Relaxed structures: CoNi3Cu4

In CoNi3Cu4, every Cu atom was replaced by Fe, Pd or Ag. Each began in the structure of CoNi3Cu4, and the atoms and the lattice relaxed within its symmetry.

CoNi3Cu4 (R3m), spin-polarized, relaxed in PBEsol:
{"group": "R3m", "cell": {"a": 2.472, "c": 48.998}, "sites": [["Co", "3a", 0, 0, 0.6252], ["Cu", "3a", 0, 0, 0.0006], ["Cu", "3a", 0, 0, 0.1243], ["Cu", "3a", 0, 0, 0.2498], ["Cu", "3a", 0, 0, 0.5001], ["Ni", "3a", 0, 0, 0.3756], ["Ni", "3a", 0, 0, 0.7494], ["Ni", "3a", 0, 0, 0.8749]]}

CoNi3Fe4 (R3m), spin-polarized, unstable to distortion according to a learned potential, relaxed in PBEsol:
{"group": "R3m", "cell": {"a": 2.473, "c": 48.818}, "sites": [["Co", "3a", 0, 0, 0.3747], ["Fe", "3a", 0, 0, 0.4993], ["Fe", "3a", 0, 0, 0.7495], ["Fe", "3a", 0, 0, 0.8762], ["Fe", "3a", 0, 0, 0.9998], ["Ni", "3a", 0, 0, 0.1244], ["Ni", "3a", 0, 0, 0.2505], ["Ni", "3a", 0, 0, 0.6255]]}

CoNi3Pd4 (R3m), spin-polarized, relaxed in PBEsol:
{"group": "R3m", "cell": {"a": 2.645, "c": 50.373}, "sites": [["Co", "3a", 0, 0, 0.374], ["Ni", "3a", 0, 0, 0.124], ["Ni", "3a", 0, 0, 0.2532], ["Ni", "3a", 0, 0, 0.6236], ["Pd", "3a", 0, 0, 0.4987], ["Pd", "3a", 0, 0, 0.7489], ["Pd", "3a", 0, 0, 0.8784], ["Pd", "3a", 0, 0, 0.9991]]}

CoNi3Pd4 (R3m), held on the lattice of CoNi3Cu4, spin-polarized, relaxed in r2SCAN:
{"group": "R3m", "cell": {"a": 2.485, "c": 49.433}, "sites": [["Co", "3a", 0, 0, 0.6261], ["Ni", "3a", 0, 0, 0.3764], ["Ni", "3a", 0, 0, 0.7466], ["Ni", "3a", 0, 0, 0.8758], ["Pd", "3a", 0, 0, 0.0012], ["Pd", "3a", 0, 0, 0.1216], ["Pd", "3a", 0, 0, 0.251], ["Pd", "3a", 0, 0, 0.5013]]}

CoNi3Pd4 (R3m), held on the lattice of CoNi3Cu4, spin-polarized, relaxed in PBEsol:
{"group": "R3m", "cell": {"a": 2.472, "c": 48.998}, "sites": [["Co", "3a", 0, 0, 0.626], ["Ni", "3a", 0, 0, 0.3762], ["Ni", "3a", 0, 0, 0.7467], ["Ni", "3a", 0, 0, 0.8761], ["Pd", "3a", 0, 0, 0.001], ["Pd", "3a", 0, 0, 0.1217], ["Pd", "3a", 0, 0, 0.2511], ["Pd", "3a", 0, 0, 0.5012]]}
